Relaxed structures: Rb2PdSe2

In Rb2PdSe2, a fraction x of the Pd atoms was replaced by Pt. Every composition used one cell of 10 atoms with 2 of these sites, and the atoms and the lattice relaxed.

Rb4PdPtSe4 (C2/m), relaxed in PBEsol:
{"group": "C2/m", "cell": {"a": 10.769, "b": 7.493, "c": 7.578, "beta": 110.6}, "sites": [["Pd", "2a", 0, 0, 0], ["Pt", "2c", 0, 0, 0.5], ["Rb", "4i", 0.1961, 0.5, 0.5969], ["Rb", "4i", 0.1964, 0.5, 0.0994], ["Se", "8j", 0.0004, 0.2136, 0.7504]]}
